Relaxed structures: Pb3SnSe3Te

One point defect at a time was put into Pb3SnSe3Te: Te-on-Se antisite (next to 5 Pb and 1 Sn); Pb-on-Sn antisite; Pb vacancy (next to 5 Se and 1 Te). The perfect cell has 32 atoms. Its lattice was held, and the atoms relaxed.

A neutral Te-on-Se antisite (next to 5 Pb and 1 Sn) in Pb3SnSe3Te (Amm2), 32-atom cell, relaxed in r2SCAN (doubtful: the cells may differ in a second way, such as a distortion that only some of them made, so their differences needn't come from the stated change):
32
Lattice="0 0 8.8067 8.8076 6.2366 4.4034 -8.8076 6.2366 4.4034" pbc="T T T"
Te 0.001 0.034 2.144
Sn -6.591 6.083 4.315
Sn 2.187 6.083 4.315
Sn 6.606 6.086 4.308
Te -2.202 3.182 4.404
Se 2.205 3.248 4.383
Te 4.403 6.27 6.548
Te -4.407 6.263 6.557
Te 0.003 6.263 6.557
Se -0.003 0.023 6.652
Pb 0.048 3.023 6.703
Se -2.202 3.187 8.798
Se 2.28 3.208 8.803
Se -2.202 9.489 8.796
Se 2.199 9.485 8.786
Pb -2.202 6.123 8.897
Pb 6.606 6.122 8.899
Pb -6.63 6.16 8.895
Pb 2.226 6.16 8.895
Pb -4.47 3.176 10.951
Pb 0.066 3.176 10.951
Pb 4.407 3.168 11.022
Pb -4.393 9.272 11.025
Pb -0.011 9.272 11.025
Se -4.402 6.267 11.05
Se -0.002 6.267 11.05
Se 4.407 6.259 11.056
Pb 4.356 9.26 11.107
Sn -2.202 6.282 13.11
Se -2.202 9.358 13.186
Se 2.124 9.445 13.206
Pb -0.003 9.404 15.425

A neutral Te-on-Se antisite (next to 5 Pb and 1 Sn) in Pb3SnSe3Te (Amm2), 32-atom cell, relaxed in PBEsol:
32
Lattice="0 0 8.6883 8.6932 6.155 4.3442 -8.6932 6.155 4.3442" pbc="T T T"
Te -0.002 0.006 2.125
Te -2.173 3.106 4.341
Se 2.178 3.121 4.337
Te -4.343 6.15 6.475
Te -0.003 6.15 6.475
Te 4.348 6.161 6.469
Pb 0.069 3.004 6.587
Se -2.173 3.039 8.682
Se 2.254 3.047 8.685
Se -2.173 9.269 8.685
Se 2.169 9.276 8.681
Pb -2.173 6.147 8.784
Pb 6.52 6.073 8.789
Pb -6.531 6.165 8.778
Pb 2.184 6.165 8.778
Pb -4.418 3.151 10.792
Pb 0.072 3.151 10.792
Pb -4.333 9.168 10.841
Pb -0.013 9.168 10.841
Pb 4.36 3.142 10.881
Se -8.689 6.155 10.921
Se -4.348 6.156 10.911
Se 0.002 6.156 10.911
Se 4.342 6.155 10.921
Pb 4.277 9.159 10.931
Sn -6.508 6.134 12.94
Sn 2.162 6.134 12.94
Sn -2.173 6.244 12.93
Sn 6.52 6.166 12.934
Se -2.173 9.188 13.025
Se 2.092 9.202 13.029
Pb -0.013 9.297 15.225

A neutral Pb-on-Sn antisite in Pb3SnSe3Te (Amm2), 32-atom cell, relaxed in r2SCAN:
{"group": "Imm2", "cell": {"a": 12.473, "b": 17.615, "c": 8.807}, "sites": [["Pb", "2a", 0, 0, 0.0113], ["Pb", "2a", 0, 0, 0.4904], ["Pb", "2b", 0, 0.5, 0.4901], ["Pb", "4d", 0, 0.2516, 0.4895], ["Pb", "8e", 0.2445, 0.375, 0.2482], ["Pb", "8e", 0.2447, 0.1253, 0.2492], ["Se", "4c", 0.2474, 0.5, 0.001], ["Se", "4c", 0.2497, 0.5, 0.501], ["Se", "4d", 0, 0.1272, 0.2482], ["Se", "4d", 0, 0.3753, 0.2433], ["Se", "8e", 0.247, 0.2499, 0.0009], ["Sn", "2b", 0, 0.5, 0.0107], ["Sn", "4d", 0, 0.2503, 0.0109], ["Te", "4d", 0, 0.1267, 0.7519], ["Te", "4d", 0, 0.3755, 0.7563]]}

A neutral Pb-on-Sn antisite in Pb3SnSe3Te (Amm2), 32-atom cell, relaxed in PBEsol:
{"group": "Imm2", "cell": {"a": 12.31, "b": 17.386, "c": 8.688}, "sites": [["Pb", "2a", 0, 0, 0.0112], ["Pb", "2a", 0, 0, 0.4895], ["Pb", "2b", 0, 0.5, 0.4894], ["Pb", "4d", 0, 0.2521, 0.4891], ["Pb", "8e", 0.2445, 0.375, 0.2494], ["Pb", "8e", 0.2446, 0.1252, 0.2502], ["Se", "4c", 0.2472, 0.5, 0.0006], ["Se", "4c", 0.2497, 0.5, 0.5006], ["Se", "4d", 0, 0.1273, 0.2479], ["Se", "4d", 0, 0.3754, 0.2426], ["Se", "8e", 0.2467, 0.2498, 0.0004], ["Sn", "2b", 0, 0.5, 0.0111], ["Sn", "4d", 0, 0.2501, 0.011], ["Te", "4d", 0, 0.1269, 0.7514], ["Te", "4d", 0, 0.3755, 0.7563]]}

A neutral Pb vacancy (next to 5 Se and 1 Te) in Pb3SnSe3Te (Amm2), 32-atom cell, relaxed in r2SCAN:
31
Lattice="0 0 8.8067 8.8076 6.2366 4.4034 -8.8076 6.2366 4.4034" pbc="T T T"
Te 0 0.045 2.117
Se -2.183 3.313 4.348
Se 2.183 3.313 4.348
Sn -6.647 5.958 4.269
Sn 6.647 5.958 4.269
Sn -2.168 6.04 4.366
Sn 2.168 6.04 4.366
Te -4.42 6.288 6.539
Te 4.42 6.288 6.539
Te 0 6.439 6.495
Se 0 0.016 6.708
Pb 0 3.129 6.664
Se -2.177 3.26 8.812
Se 2.177 3.26 8.812
Se -2.252 9.502 8.836
Se 2.252 9.502 8.836
Pb -6.645 6.009 8.946
Pb 6.645 6.009 8.946
Pb -2.183 6.12 8.854
Pb 2.183 6.12 8.854
Pb -4.438 3.188 11.016
Pb 0 3.2 10.975
Pb 4.438 3.188 11.016
Pb -4.308 9.293 11.033
Pb 4.308 9.293 11.033
Se -4.389 6.258 11.057
Se 0 6.288 11.105
Se 4.389 6.258 11.057
Pb 0 9.273 11.091
Se -2.245 9.415 13.144
Se 2.245 9.415 13.144

A neutral Pb vacancy (next to 5 Se and 1 Te) in Pb3SnSe3Te (Amm2), 32-atom cell, relaxed in PBEsol:
31
Lattice="0 0 8.6883 8.6932 6.155 4.3442 -8.6932 6.155 4.3442" pbc="T T T"
Te 0 0.044 2.113
Sn -6.556 5.937 4.212
Sn 6.556 5.937 4.212
Se -2.158 3.224 4.304
Se 2.158 3.224 4.304
Sn -2.148 6.019 4.299
Sn 2.148 6.019 4.299
Te 0 6.395 6.436
Pb 0 3.111 6.536
Te -4.371 6.199 6.462
Te 4.371 6.199 6.462
Se 0 0.039 6.605
Se -2.161 3.148 8.698
Se 2.161 3.148 8.698
Pb -2.152 6.051 8.738
Pb 2.152 6.051 8.738
Se -2.201 9.345 8.713
Se 2.201 9.345 8.713
Pb -6.555 5.955 8.828
Pb 6.555 5.955 8.828
Pb 0 3.162 10.841
Pb -4.38 3.148 10.853
Pb 4.38 3.148 10.853
Se -4.337 6.177 10.927
Se 0 6.203 10.942
Se 4.337 6.177 10.927
Pb -4.264 9.174 10.87
Pb 0 9.167 10.889
Pb 4.264 9.174 10.87
Se -2.208 9.235 12.98
Se 2.208 9.235 12.98
